Relaxed structures: Rb2PdI6

Films of Rb2PdI6 with (101) faces were cut to different thicknesses. Each has the bulk's composition, and bare surfaces. Indices refer to the conventional cell of the ordered crystal (I4/m). The in-plane lattice was held at the bulk's, and all atoms relaxed.

The (101) surface of Rb2PdI6 (I4/m), 6.3 Å film, relaxed in HSE06 (VASP):
9
Lattice="8.1544 -0.1795 0 -3.7281 7.0304 0 0 0 16.7515" pbc="T T F"
I 1.631 2.868 6.766
I 5.416 3.021 6.837
I -0.086 6.71 6.835
Rb 3.761 6.553 7.117
Pd 3.538 1.876 8.376
Rb -0.413 4.23 9.635
I 1.659 0.731 9.914
I 3.434 4.072 9.917
I 5.444 0.884 9.985

The (101) surface of Rb2PdI6 (I4/m), 6.3 Å film, relaxed in PBEsol (GPAW):
9
Lattice="7.9944 0.009 0 -3.5018 6.6036 0 0 0 16.7515" pbc="T T F"
I 1.659 2.718 6.632
I 5.445 2.993 6.882
I 0.239 6.189 6.948
Rb 3.897 6.379 7.06
Pd 3.511 1.862 8.376
Rb -0.376 3.949 9.691
I 3.282 4.138 9.803
I 1.577 0.731 9.869
I 5.364 1.006 10.12

The (101) surface of Rb2PdI6 (I4/m), 6.3 Å film, relaxed in r2SCAN (VASP):
9
Lattice="8.1098 -0.1062 0 -3.6478 6.879 0 0 0 16.7515" pbc="T T F"
I 1.633 2.844 6.708
I 5.46 3.015 6.84
I 0.013 6.514 6.852
Rb 3.812 6.495 7.078
Pd 3.535 1.875 8.376
Rb -0.389 4.133 9.673
I 1.611 0.734 9.911
I 3.409 4.114 9.899
I 5.437 0.906 10.044

The (101) surface of Rb2PdI6 (I4/m), 12.7 Å film, relaxed in HSE06 (VASP):
18
Lattice="8.1544 -0.1795 0 -3.7281 7.0304 0 0 0 23.0943" pbc="T T F"
I 1.361 2.854 6.613
I 5.165 3.015 6.696
I -0.337 6.682 6.773
Rb 3.506 6.611 6.955
Pd 3.273 1.896 8.23
I 3.15 4.136 9.708
I 1.401 0.784 9.804
Rb -0.71 4.236 9.778
I 5.165 0.957 9.892
I 5.448 4.671 13.202
Rb 3.168 1.571 13.316
I 1.057 5.023 13.29
I -0.692 1.672 13.386
Pd -0.814 3.911 14.864
Rb 3.378 6.048 16.139
I -0.932 6.156 16.321
I 5.448 2.613 16.399
I 1.098 2.953 16.481

The (101) surface of Rb2PdI6 (I4/m), 12.7 Å film, relaxed in PBEsol (GPAW):
18
Lattice="7.9944 0.009 0 -3.5018 6.6036 0 0 0 23.0943" pbc="T T F"
I 1.714 2.902 6.59
I 5.528 3.107 6.995
Rb 3.998 6.522 6.999
I 0.324 6.318 7.107
Pd 3.524 2.032 8.431
I 3.238 4.365 9.811
I 1.538 0.929 9.879
Rb -0.434 4.096 9.873
I 5.286 1.218 10.29
I 5.248 4.368 12.804
Rb 2.973 1.481 13.222
I 1.001 4.648 13.216
I 7.296 1.221 13.284
Pd -0.985 3.545 14.663
I -1.286 5.862 15.988
I 5.006 2.479 16.1
Rb 3.034 5.668 16.095
I 0.825 2.675 16.504

The (101) surface of Rb2PdI6 (I4/m), 12.7 Å film, relaxed in r2SCAN (VASP):
18
Lattice="8.1098 -0.1062 0 -3.6478 6.879 0 0 0 23.0943" pbc="T T F"
I 1.489 2.922 6.568
I 5.335 3.095 6.796
I -0.114 6.572 6.879
Rb 3.682 6.632 6.957
Pd 3.365 1.987 8.295
I 3.183 4.288 9.739
I 1.421 0.892 9.846
Rb -0.614 4.226 9.815
I 5.213 1.083 10.058
I 5.392 4.541 13.036
I 1.074 4.838 13.249
Rb 3.109 1.504 13.279
I -0.688 1.443 13.355
Pd -0.869 3.743 14.799
Rb 3.275 5.871 16.137
I -1.038 6.037 16.215
I 5.27 2.529 16.299
I 1.007 2.808 16.526

The (101) surface of Rb2PdI6 (I4/m), 19.0 Å film, relaxed in HSE06 (VASP):
27
Lattice="8.1544 -0.1795 0 -3.7281 7.0304 0 0 0 29.4372" pbc="T T F"
I 1.27 2.697 6.431
I 5.071 2.863 6.56
I -0.432 6.527 6.612
Rb 3.397 6.451 6.789
Pd 3.163 1.74 8.07
I 1.274 0.627 9.622
I 3.016 3.975 9.553
Rb -0.811 4.087 9.642
I 5.044 0.795 9.742
I 5.314 4.619 12.887
Rb 3.012 1.548 13.047
I 0.922 4.953 13.256
I 7.3 1.428 13.392
Pd -1.079 3.931 14.719
I -1.304 6.255 16.045
I 5.074 2.731 16.182
Rb 2.984 6.135 16.39
I 0.683 3.065 16.55
I 0.952 6.888 19.695
I 0.296 0.206 19.815
Rb -1.347 3.776 19.795
I 2.98 3.709 19.884
Pd 2.834 5.943 21.367
Rb 2.599 1.232 22.648
I 6.429 1.156 22.825
I 0.925 4.821 22.877
I 4.726 4.987 23.007

The (101) surface of Rb2PdI6 (I4/m), 19.0 Å film, relaxed in PBEsol (GPAW):
27
Lattice="7.9944 0.009 0 -3.5018 6.6036 0 0 0 29.4372" pbc="T T F"
I 1.889 2.609 6.474
Rb 4.143 6.23 6.899
I 5.688 2.824 6.982
I 0.451 6.026 7.081
Pd 3.635 1.767 8.367
I 3.299 4.109 9.703
I 1.62 0.692 9.799
Rb -0.361 3.885 9.96
I 5.367 0.99 10.276
I 5.296 4.523 12.791
Rb 3.065 1.596 13.106
I 1.071 4.772 13.317
I -0.627 1.361 13.424
Pd -0.972 3.715 14.719
I -1.317 6.069 16.013
I 4.98 2.667 16.12
Rb 2.986 5.843 16.331
I 0.755 2.916 16.647
I 0.684 6.449 19.161
Rb -1.583 3.545 19.477
I -0.061 0.135 19.638
I 2.752 3.33 19.734
Pd 2.416 5.672 21.07
I 5.6 1.413 22.356
Rb 1.908 1.209 22.538
I 0.363 4.615 22.455
I 4.162 4.83 22.963

The (101) surface of Rb2PdI6 (I4/m), 19.0 Å film, relaxed in r2SCAN (VASP):
27
Lattice="8.1098 -0.1062 0 -3.6478 6.879 0 0 0 29.4372" pbc="T T F"
I 1.42 2.713 6.408
I 5.261 2.904 6.667
I -0.186 6.366 6.737
Rb 3.591 6.431 6.813
Pd 3.282 1.788 8.148
I 3.075 4.078 9.6
I 1.329 0.687 9.687
Rb -0.692 4.049 9.729
I 5.135 0.888 9.916
I 5.303 4.604 12.843
Rb 3.033 1.569 13.058
I 0.996 4.893 13.251
I -0.783 1.5 13.389
Pd -1.039 3.855 14.719
I -1.296 6.211 16.048
I 5.035 2.712 16.186
Rb 2.998 6.036 16.38
I 0.728 3.001 16.594
I 0.896 6.717 19.522
Rb -1.387 3.662 19.708
I 0.24 0.145 19.75
I 2.956 3.527 19.837
Pd 2.749 5.817 21.289
Rb 2.44 1.173 22.624
I 6.217 1.239 22.7
I 0.77 4.701 22.77
I 4.611 4.892 23.029
